Relaxed structures: SrSbO2Cl

Films of SrSbO2Cl were cut with (010) or (110) faces. Each has the bulk's composition, and bare surfaces. Indices refer to the conventional cell of the ordered crystal (P21/m). The in-plane lattice was held at the bulk's, and all atoms relaxed.

The (010) surface of SrSbO2Cl (P21/m), 12.5 Å film, relaxed in HSE06:
30
Lattice="7.7132 -0.0187 0 -1.6466 6.7268 0 0 0 23.3839" pbc="T T F"
Cl 1.871 4.102 6.255
Sr 3.017 1.515 6.532
O 0.69 0.477 6.598
O 5.26 0.528 6.591
Sb 6.797 1.624 6.884
Sr 3.127 5.634 8.428
Sb -0.764 6.139 8.393
O 2.627 0.241 8.553
O 7.088 0.8 8.716
Cl 4.538 3.062 8.683
Cl 1.584 3.941 10.488
O -0.973 6.628 10.613
O 5.186 0.022 10.652
Sr 3 1.359 10.724
Sb 6.769 1.121 10.887
Sb -0.702 5.587 12.496
Sr 3.067 5.349 12.659
O 0.881 6.686 12.732
O 7.039 0.08 12.771
Cl 4.482 2.767 12.896
Cl 1.529 3.646 14.701
O -1.022 5.908 14.668
O 3.439 6.467 14.831
Sb 6.831 0.569 14.991
Sr 2.939 1.074 14.956
Sb -0.73 5.084 16.5
O 0.807 6.18 16.792
O 5.377 6.231 16.786
Sr 3.05 5.193 16.852
Cl 4.196 2.606 17.128

The (010) surface of SrSbO2Cl (P21/m), 12.5 Å film, relaxed in PBEsol:
30
Lattice="7.6489 0 0 -1.6167 6.5589 0 0 0 23.3839" pbc="T T F"
Cl 1.687 3.993 6.433
O 5.171 0.475 6.533
Sr 2.955 1.461 6.536
O 0.693 0.386 6.577
Sb 6.723 1.571 6.861
Sb -0.713 5.883 8.4
Sr 3.139 5.512 8.453
O 2.628 0.236 8.558
O 6.969 0.701 8.7
Cl 4.531 2.966 8.672
Cl 1.541 3.869 10.51
O -0.934 6.431 10.61
O 5.101 0.029 10.662
Sr 2.953 1.327 10.718
Sb 6.698 1.142 10.864
Sb -0.666 5.416 12.52
Sr 3.08 5.232 12.666
O 0.931 6.53 12.721
O 6.966 0.128 12.774
Cl 4.491 2.69 12.874
Cl 1.501 3.592 14.712
O -0.937 5.858 14.684
O 3.404 6.323 14.826
Sr 2.893 1.047 14.931
Sb 6.745 0.676 14.984
Sb -0.691 4.988 16.523
Sr 3.078 5.098 16.848
O 5.339 6.173 16.807
O 0.862 6.084 16.851
Cl 4.345 2.566 16.951

The (010) surface of SrSbO2Cl (P21/m), 12.5 Å film, relaxed in r2SCAN:
30
Lattice="7.6929 0.006 0 -1.6208 6.6675 0 0 0 23.3839" pbc="T T F"
Cl 1.853 4.123 6.283
Sr 3.009 1.52 6.513
O 0.701 0.472 6.582
O 5.257 0.551 6.561
Sb 6.79 1.657 6.873
Sr 3.175 5.624 8.43
Sb -0.725 6.064 8.386
O 2.632 0.255 8.548
O 7.062 0.81 8.708
Cl 4.543 3.036 8.706
Cl 1.584 3.948 10.465
O -0.942 6.56 10.61
O 5.17 0.054 10.654
Sr 2.977 1.358 10.727
Sb 6.756 1.161 10.883
Sb -0.684 5.513 12.501
Sr 3.095 5.315 12.657
O 0.902 6.62 12.73
O 7.014 0.113 12.774
Cl 4.488 2.726 12.919
Cl 1.529 3.637 14.678
O -0.99 5.863 14.676
O 3.44 6.418 14.836
Sb 6.797 0.61 14.997
Sr 2.897 1.05 14.954
Sb -0.718 5.016 16.511
O 0.815 6.123 16.823
O 5.371 6.201 16.802
Sr 3.063 5.153 16.871
Cl 4.219 2.55 17.101

The (010) surface of SrSbO2Cl (P21/m), 12.5 Å film, relaxed in r2SCAN+rVV10:
30
Lattice="7.6476 0.0154 0 -1.6033 6.5641 0 0 0 23.3839" pbc="T T F"
Cl 1.817 4.11 6.317
Sr 2.99 1.514 6.514
O 0.7 0.47 6.586
O 5.234 0.573 6.556
Sb 6.762 1.681 6.886
Sr 3.187 5.573 8.443
Sb -0.706 5.956 8.392
O 2.619 0.272 8.556
O 7.02 0.818 8.715
Cl 4.537 3.005 8.743
Cl 1.558 3.911 10.45
O -0.929 6.447 10.61
O 5.141 0.076 10.66
Sr 2.949 1.346 10.736
Sb 6.724 1.182 10.889
Sb -0.68 5.397 12.495
Sr 3.096 5.234 12.648
O 0.903 6.504 12.724
O 6.974 0.132 12.774
Cl 4.487 2.669 12.934
Cl 1.508 3.575 14.641
O -0.976 5.761 14.669
O 3.425 6.307 14.828
Sr 2.857 1.006 14.941
Sb 6.75 0.624 14.992
Sb -0.718 4.899 16.498
O 0.81 6.006 16.827
O 5.344 6.109 16.798
Sr 3.055 5.065 16.87
Cl 4.227 2.469 17.067

The (110) surface of SrSbO2Cl (P21/m), 10.5 Å film, relaxed in HSE06:
30
Lattice="7.7133 -0.0158 0 -1.6465 7.9084 0 0 0 22.323" pbc="T T F"
Cl 4.179 1.807 6.247
O 3.584 6.137 6.912
O -0.964 6.217 6.864
Sr 1.4 7.288 7.311
Sb 5.1 7.065 7.616
Sr 3.162 3.937 7.846
Sb -0.771 4.455 7.957
O 0.99 5.079 8.456
Cl 1.59 1.536 8.792
O 5.459 5.526 8.927
Cl 2.834 7.485 10.001
O 6.747 3.791 10.161
O 3.56 3.895 10.269
Sr 1.354 5.022 10.926
Sb 5.144 4.758 10.992
Sb 7.008 1.976 11.331
Sr 3.085 1.728 11.397
O 0.879 2.855 12.054
O 5.405 2.943 12.162
Cl -0.041 7.174 12.322
O 6.693 1.208 13.396
Cl 2.849 5.214 13.531
O 3.449 1.672 13.867
Sb 5.21 2.295 14.366
Sr 1.277 2.813 14.477
Sb 5.406 7.578 14.707
Sr 1.392 7.371 15.012
O 0.855 0.613 15.411
O 5.403 0.533 15.459
Cl 0.26 4.943 16.076

The (110) surface of SrSbO2Cl (P21/m), 10.5 Å film, relaxed in PBEsol:
30
Lattice="7.6489 0 0 -1.6167 7.7634 0 0 0 22.323" pbc="T T F"
Cl 4.355 1.828 6.468
O 3.534 6.122 6.895
O -0.932 6.194 6.889
Sr 1.381 7.228 7.354
Sb 5.043 7.058 7.647
Sr 3.184 3.959 7.901
Sb -0.745 4.392 7.964
O 1.023 5.046 8.482
Cl 1.551 1.576 8.807
O 5.366 5.454 8.931
Cl 2.865 7.35 10.017
O 6.711 3.751 10.158
O 3.499 3.856 10.298
Sr 1.332 4.936 10.931
Sb 5.095 4.733 11.018
Sb 6.969 1.905 11.305
Sr 3.084 1.702 11.392
O 0.916 2.782 12.025
O 5.353 2.887 12.165
Cl -0.066 7.051 12.306
O 6.699 1.184 13.392
Cl 2.865 5.062 13.516
O 3.392 1.592 13.841
Sb 5.16 2.246 14.359
Sr 1.231 2.679 14.422
Sb 5.405 7.344 14.676
Sr 1.417 7.174 14.969
O 5.348 0.444 15.433
O 0.881 0.516 15.428
Cl 0.061 4.81 15.855

The (110) surface of SrSbO2Cl (P21/m), 10.5 Å film, relaxed in r2SCAN:
30
Lattice="7.6929 0.0051 0 -1.6208 7.8642 0 0 0 22.323" pbc="T T F"
Cl 4.239 1.822 6.284
O -0.945 6.219 6.867
O 3.587 6.157 6.898
Sr 1.399 7.283 7.308
Sb 5.095 7.095 7.622
Sr 3.193 3.959 7.854
Sb -0.758 4.436 7.951
O 1.006 5.07 8.452
Cl 1.592 1.574 8.797
O 5.441 5.532 8.928
Cl 2.848 7.437 10.001
O 6.742 3.793 10.155
O 3.557 3.902 10.278
Sr 1.347 4.996 10.922
Sb 5.142 4.775 11.001
Sb 6.996 1.958 11.322
Sr 3.099 1.732 11.4
O 0.888 2.826 12.045
O 5.396 2.941 12.168
Cl -0.023 7.156 12.321
O 6.698 1.201 13.394
Cl 2.853 5.154 13.526
O 3.439 1.658 13.871
Sb 5.203 2.292 14.372
Sr 1.252 2.769 14.469
Sb 5.422 7.503 14.701
Sr 1.425 7.309 15.015
O 0.858 0.571 15.425
O 5.391 0.509 15.456
Cl 0.206 4.906 16.039

The (110) surface of SrSbO2Cl (P21/m), 10.5 Å film, relaxed in r2SCAN+rVV10:
30
Lattice="7.6476 0.0129 0 -1.6034 7.7709 0 0 0 22.323" pbc="T T F"
Cl 4.266 1.824 6.316
O 3.574 6.123 6.904
O -0.938 6.174 6.874
Sr 1.389 7.222 7.311
Sb 5.07 7.069 7.637
Sr 3.194 3.94 7.873
Sb -0.757 4.388 7.959
O 1.006 5.024 8.457
Cl 1.576 1.576 8.814
O 5.414 5.505 8.944
Cl 2.851 7.352 10.003
O 6.704 3.755 10.152
O 3.542 3.874 10.287
Sr 1.333 4.939 10.917
Sb 5.12 4.752 11.011
Sb 6.953 1.915 11.312
Sr 3.093 1.716 11.406
O 0.884 2.78 12.036
O 5.37 2.912 12.171
Cl -0.028 7.073 12.32
O 6.66 1.162 13.379
Cl 2.85 5.078 13.509
O 3.42 1.63 13.866
Sb 5.183 2.266 14.364
Sr 1.232 2.714 14.45
Sb 5.4 7.369 14.686
Sr 1.434 7.203 15.012
O 0.852 0.532 15.419
O 5.364 0.48 15.449
Cl 0.16 4.83 16.007
